Computed properties of LaY3O4I4 (I4mm)

This crystal was derived from LaOI (P4/nmm) by replacing 75% of the La by Y in an ordered pattern.

Method
Structure relaxed by PBE+D3(BJ) in our DFT code. Also run on that structure: the hybrid HSE06@PBE (GPAW). Relaxed separately: the machine-learned potential MACE-MPA-0+D3(BJ).

Computing times, on virtual CPUs of a shared Intel Xeon (Granite Rapids) server
Method | k-points | One run
PBE+D3(BJ) (our DFT code) | 4×4×4 | 76 s on 1 CPU
HSE06@PBE (GPAW) | 2×2×2 | not given
MACE-MPA-0+D3(BJ) | n/a | under 1 s on 1 CPU
One run is the wall time to compute the 12-atom cell from scratch, at fixed geometry with those k-points, plus any analysis of its bands, orbitals and charges, which differs between methods.

Spin-orbit coupling is left out of the properties listed below, though the crystal holds I. The formation energy's elemental references include the I2 molecule.

Structure
The crystal is tetragonal (I4mm). Its primitive cell in extended XYZ format, in Å:
12
Lattice="-3.9707 3.9707 0 -3.9707 -3.9707 0 3.9707 0 9.1222" pbc="T T T"
O 3.94 0 9.085
O 0.031 0 9.085
O 1.985 -1.954 9.085
O 1.985 1.954 9.085
I 1.985 0 6.121
I -1.985 0 6.144
I -3.971 -1.985 3.043
I -3.971 1.985 3.043
Y 0 1.985 8.016
Y 0 -1.985 8.016
Y -1.985 0 1.036
La -5.956 0 1.22

Properties
Band gap (eV): PBE+D3(BJ) gives 3.41, HSE06@PBE gives 4.47
Formation energy (eV/atom): PBE+D3(BJ) gives −2.947, MACE-MPA-0+D3(BJ) gives −3.042
Volume per atom (Å³): PBE+D3(BJ) gives 23.97, MACE-MPA-0+D3(BJ) gives 24.23
Bulk modulus (GPa): PBE+D3(BJ) gives 35, MACE-MPA-0+D3(BJ) gives 31

In PBE+D3(BJ) the gap is indirect; the valence edge is mainly I p; the conduction edge is mainly Y d.

Stability
At 0 K, PBE+D3(BJ) finds no imaginary vibration at the zone centre. Its PBE+D3(BJ) energy of mixing from LaOI and YOI in the P4/nmm structure is +11 meV/atom.